Relaxed structures: FeCo2Ge

In FeCo2Ge, every Fe atom was replaced by Be, Mn, Ni or Zn. Each began in the structure of FeCo2Ge, and the atoms and the lattice relaxed within its symmetry.

BeCo2Ge (Fm-3m), relaxed in PBEsol (VASP):
{"group": "Fm-3m", "cell": {"a": 5.431}, "sites": [["Be", "4a", 0, 0, 0], ["Co", "8c", 0.25, 0.25, 0.25], ["Ge", "4b", 0, 0, 0.5]]}

ZnCo2Ge (Fm-3m), spin-polarized, relaxed in PBEsol (VASP):
{"group": "Fm-3m", "cell": {"a": 5.66}, "sites": [["Co", "8c", 0.25, 0.25, 0.25], ["Ge", "4b", 0, 0, 0.5], ["Zn", "4a", 0, 0, 0]]}

ZnCo2Ge (Fm-3m), held on the lattice of FeCo2Ge, spin-polarized, relaxed in PBEsol (VASP):
{"group": "Fm-3m", "cell": {"a": 5.648}, "sites": [["Co", "8c", 0.25, 0.25, 0.25], ["Ge", "4b", 0, 0, 0.5], ["Zn", "4a", 0, 0, 0]]}
